Relaxed structures: Li4SSe

In Li4SSe, every Li atom was replaced by Na, K or Rb. Each began in the structure of Li4SSe, and the atoms and the lattice relaxed within its symmetry.

Li4SSe (P4/mmm), relaxed in LDA (GPAW):
{"group": "P4/mmm", "cell": {"a": 4.054, "c": 5.749}, "sites": [["Li", "4i", 0, 0.5, 0.2587], ["S", "1d", 0.5, 0.5, 0.5], ["Se", "1a", 0, 0, 0]]}

Na4SSe (P4/mmm), relaxed in PBEsol (Quantum ESPRESSO):
{"group": "P4/mmm", "cell": {"a": 4.694, "c": 6.652}, "sites": [["Na", "4i", 0, 0.5, 0.2572], ["S", "1d", 0.5, 0.5, 0.5], ["Se", "1a", 0, 0, 0]]}

Na4SSe (P4/mmm), relaxed in MS2 (GPAW):
{"group": "P4/mmm", "cell": {"a": 4.684, "c": 6.637}, "sites": [["Na", "4i", 0, 0.5, 0.2573], ["S", "1d", 0.5, 0.5, 0.5], ["Se", "1a", 0, 0, 0]]}

Na4SSe (P4/mmm), relaxed in mBEEF (VASP):
{"group": "P4/mmm", "cell": {"a": 4.698, "c": 6.575}, "sites": [["Na", "4i", 0, 0.5, 0.2565], ["S", "1d", 0.5, 0.5, 0.5], ["Se", "1a", 0, 0, 0]]}

K4SSe (P4/mmm), relaxed in MS2 (GPAW):
{"group": "P4/mmm", "cell": {"a": 5.31, "c": 7.525}, "sites": [["K", "4i", 0, 0.5, 0.257], ["S", "1d", 0.5, 0.5, 0.5], ["Se", "1a", 0, 0, 0]]}

K4SSe (P4/mmm), relaxed in mBEEF (VASP):
{"group": "P4/mmm", "cell": {"a": 5.352, "c": 7.583}, "sites": [["K", "4i", 0, 0.5, 0.2566], ["S", "1d", 0.5, 0.5, 0.5], ["Se", "1a", 0, 0, 0]]}

Rb4SSe (P4/mmm), relaxed in MS2 (GPAW):
{"group": "P4/mmm", "cell": {"a": 5.59, "c": 7.92}, "sites": [["Rb", "4i", 0, 0.5, 0.2568], ["S", "1d", 0.5, 0.5, 0.5], ["Se", "1a", 0, 0, 0]]}

Rb4SSe (P4/mmm), relaxed in mBEEF (VASP):
{"group": "P4/mmm", "cell": {"a": 5.625, "c": 7.967}, "sites": [["Rb", "4i", 0, 0.5, 0.2566], ["S", "1d", 0.5, 0.5, 0.5], ["Se", "1a", 0, 0, 0]]}
